Relaxed structures: Sn3STe2

The S and Te atoms of Sn3STe2 were arranged in different patterns on the sites that they share. All patterns used one cell of 12 atoms with 6 of these sites, and the atoms and the lattice relaxed.

Sn3STe2 (P-3m1), P-3m1 order with 33% unlike pairs, relaxed in PBE (our DFT code):
{"group": "P-3m1", "cell": {"a": 4.401, "c": 10.734}, "sites": [["S", "1a", 0, 0, 0], ["Sn", "1b", 0, 0, 0.5], ["Sn", "2d", "1/3", "2/3", 0.8572], ["Te", "2d", "1/3", "2/3", 0.3215]]}

Sn3STe2 (P-3m1), P-3m1 order with 33% unlike pairs, relaxed in LDA (VASP):
{"group": "P-3m1", "cell": {"a": 4.298, "c": 10.415}, "sites": [["S", "1a", 0, 0, 0], ["Sn", "1b", 0, 0, 0.5], ["Sn", "2d", "1/3", "2/3", 0.8591], ["Te", "2d", "1/3", "2/3", 0.3202]]}

Sn3STe2 (P3m1), P3m1 order with 33% unlike pairs, relaxed in PBE (our DFT code):
{"group": "P3m1", "cell": {"a": 4.401, "c": 10.74}, "sites": [["S", "1a", 0, 0, 0.3319], ["Sn", "1a", 0, 0, 0.8344], ["Sn", "1b", "1/3", "2/3", 0.1915], ["Sn", "1c", "2/3", "1/3", 0.4773], ["Te", "1b", "1/3", "2/3", 0.6539], ["Te", "1c", "2/3", "1/3", 0.0109]]}

Sn3STe2 (P-3m1), P-3m1 order with 17% unlike pairs, unstable to distortion according to a learned potential, relaxed in PBE (our DFT code):
{"group": "P-3m1", "cell": {"a": 4.4, "c": 21.487}, "sites": [["S", "2d", "1/3", "2/3", 0.9272], ["Sn", "1a", 0, 0, 0], ["Sn", "1b", 0, 0, 0.5], ["Sn", "2d", "1/3", "2/3", 0.1437], ["Sn", "2d", "1/3", "2/3", 0.6779], ["Te", "2c", 0, 0, 0.2334], ["Te", "2d", "1/3", "2/3", 0.4113]]}

Sn3STe2 (P3m1), P3m1 order with 17% unlike pairs, unstable to distortion according to a learned potential, relaxed in LDA (VASP):
{"group": "P3m1", "cell": {"a": 4.296, "c": 20.848}, "sites": [["S", "1a", 0, 0, 0.9883], ["S", "1c", "2/3", "1/3", 0.8449], ["Sn", "1a", 0, 0, 0.2376], ["Sn", "1a", 0, 0, 0.7752], ["Sn", "1b", "1/3", "2/3", 0.4167], ["Sn", "1b", "1/3", "2/3", 0.9167], ["Sn", "1c", "2/3", "1/3", 0.0581], ["Sn", "1c", "2/3", "1/3", 0.5958], ["Te", "1a", 0, 0, 0.506], ["Te", "1b", "1/3", "2/3", 0.1482], ["Te", "1b", "1/3", "2/3", 0.6852], ["Te", "1c", "2/3", "1/3", 0.3273]]}
